Relaxed structures: TiPd7

Biaxial strain was applied to TiPd7 in the (100) plane. Positive strain is tensile. The atoms and the rest of the lattice relaxed, so that the only stress is the imposed one.

TiPd7 (I4/mmm), relaxed in vdW-DF2 (VASP):
{"group": "I4/mmm", "cell": {"a": 4.064, "c": 16.202}, "sites": [["Pd", "2b", 0, 0, 0.5], ["Pd", "4e", 0, 0, 0.2512], ["Pd", "8g", 0, 0.5, 0.1193], ["Ti", "2a", 0, 0, 0]]}

TiPd7 (I4/mmm), -1.2% biaxial strain in the (100) plane, relaxed in r2SCAN (our DFT code):
{"group": "Immm", "cell": {"a": 3.855, "b": 3.97, "c": 15.421}, "sites": [["Pd", "2c", 0, 0, 0.5], ["Pd", "4i", 0, 0, 0.251], ["Pd", "4j", 0, 0.5, 0.1213], ["Pd", "4j", 0, 0.5, 0.3797], ["Ti", "2a", 0, 0, 0]]}

TiPd7 (I4/mmm), -1.2% biaxial strain in the (100) plane, relaxed in PBEsol (our DFT code):
{"group": "Immm", "cell": {"a": 3.825, "b": 3.936, "c": 15.308}, "sites": [["Pd", "2c", 0, 0, 0.5], ["Pd", "4i", 0, 0, 0.2511], ["Pd", "4j", 0, 0.5, 0.1217], ["Pd", "4j", 0, 0.5, 0.379], ["Ti", "2a", 0, 0, 0]]}

TiPd7 (I4/mmm), -1.2% biaxial strain in the (100) plane, relaxed in HSE06 (our DFT code):
{"group": "Immm", "cell": {"a": 3.863, "b": 3.975, "c": 15.356}, "sites": [["Pd", "2c", 0, 0, 0.5], ["Pd", "4i", 0, 0, 0.2503], ["Pd", "4j", 0, 0.5, 0.1206], ["Pd", "4j", 0, 0.5, 0.3808], ["Ti", "2a", 0, 0, 0]]}

TiPd7 (I4/mmm), +1.2% biaxial strain in the (100) plane, relaxed in r2SCAN (our DFT code):
{"group": "Immm", "cell": {"a": 3.838, "b": 3.949, "c": 15.796}, "sites": [["Pd", "2c", 0, 0, 0.5], ["Pd", "4i", 0, 0, 0.2511], ["Pd", "4j", 0, 0.5, 0.1211], ["Pd", "4j", 0, 0.5, 0.3799], ["Ti", "2a", 0, 0, 0]]}

TiPd7 (I4/mmm), +1.2% biaxial strain in the (100) plane, relaxed in PBEsol (our DFT code):
{"group": "Immm", "cell": {"a": 3.809, "b": 3.918, "c": 15.68}, "sites": [["Pd", "2c", 0, 0, 0.5], ["Pd", "4i", 0, 0, 0.2512], ["Pd", "4j", 0, 0.5, 0.1216], ["Pd", "4j", 0, 0.5, 0.3792], ["Ti", "2a", 0, 0, 0]]}

TiPd7 (I4/mmm), +1.2% biaxial strain in the (100) plane, relaxed in HSE06 (our DFT code):
{"group": "Immm", "cell": {"a": 3.849, "b": 3.956, "c": 15.729}, "sites": [["Pd", "2c", 0, 0, 0.5], ["Pd", "4i", 0, 0, 0.2504], ["Pd", "4j", 0, 0.5, 0.1203], ["Pd", "4j", 0, 0.5, 0.3811], ["Ti", "2a", 0, 0, 0]]}

TiPd7 (I4/mmm), +2.4% biaxial strain in the (100) plane, relaxed in r2SCAN (our DFT code):
{"group": "Immm", "cell": {"a": 3.778, "b": 3.996, "c": 15.983}, "sites": [["Pd", "2c", 0, 0, 0.5], ["Pd", "4i", 0, 0, 0.2513], ["Pd", "4j", 0, 0.5, 0.1215], ["Pd", "4j", 0, 0.5, 0.3806], ["Ti", "2a", 0, 0, 0]]}

TiPd7 (I4/mmm), +2.4% biaxial strain in the (100) plane, relaxed in PBEsol (our DFT code):
{"group": "Immm", "cell": {"a": 3.749, "b": 3.964, "c": 15.866}, "sites": [["Pd", "2c", 0, 0, 0.5], ["Pd", "4i", 0, 0, 0.2514], ["Pd", "4j", 0, 0.5, 0.122], ["Pd", "4j", 0, 0.5, 0.3797], ["Ti", "2a", 0, 0, 0]]}

TiPd7 (I4/mmm), +2.4% biaxial strain in the (100) plane, relaxed in vdW-DF2 (VASP):
{"group": "Immm", "cell": {"a": 3.934, "b": 4.162, "c": 16.59}, "sites": [["Pd", "2c", 0, 0, 0.5], ["Pd", "4i", 0, 0, 0.2515], ["Pd", "4j", 0, 0.5, 0.1203], ["Pd", "4j", 0, 0.5, 0.3825], ["Ti", "2a", 0, 0, 0]]}

TiPd7 (I4/mmm), +2.4% biaxial strain in the (100) plane, relaxed in HSE06 (our DFT code):
{"group": "Immm", "cell": {"a": 3.787, "b": 4.003, "c": 15.915}, "sites": [["Pd", "2c", 0, 0, 0.5], ["Pd", "4i", 0, 0, 0.2504], ["Pd", "4j", 0, 0.5, 0.1209], ["Pd", "4j", 0, 0.5, 0.3821], ["Ti", "2a", 0, 0, 0]]}

TiPd7 (I4/mmm), +2.4% biaxial strain in the (100) plane, other dimensions held, relaxed in r2SCAN (our DFT code):
{"group": "Immm", "cell": {"a": 3.902, "b": 3.996, "c": 15.983}, "sites": [["Pd", "2c", 0, 0, 0.5], ["Pd", "4i", 0, 0, 0.2513], ["Pd", "4j", 0, 0.5, 0.1204], ["Pd", "4j", 0, 0.5, 0.3805], ["Ti", "2a", 0, 0, 0]]}

TiPd7 (I4/mmm), +2.4% biaxial strain in the (100) plane, other dimensions held, relaxed in PBEsol (our DFT code):
{"group": "Immm", "cell": {"a": 3.871, "b": 3.964, "c": 15.866}, "sites": [["Pd", "2c", 0, 0, 0.5], ["Pd", "4i", 0, 0, 0.2514], ["Pd", "4j", 0, 0.5, 0.1211], ["Pd", "4j", 0, 0.5, 0.3796], ["Ti", "2a", 0, 0, 0]]}

TiPd7 (I4/mmm), +2.4% biaxial strain in the (100) plane, other dimensions held, relaxed in HSE06 (our DFT code):
{"group": "Immm", "cell": {"a": 3.909, "b": 4.003, "c": 15.915}, "sites": [["Pd", "2c", 0, 0, 0.5], ["Pd", "4i", 0, 0, 0.2505], ["Pd", "4j", 0, 0.5, 0.1195], ["Pd", "4j", 0, 0.5, 0.3819], ["Ti", "2a", 0, 0, 0]]}
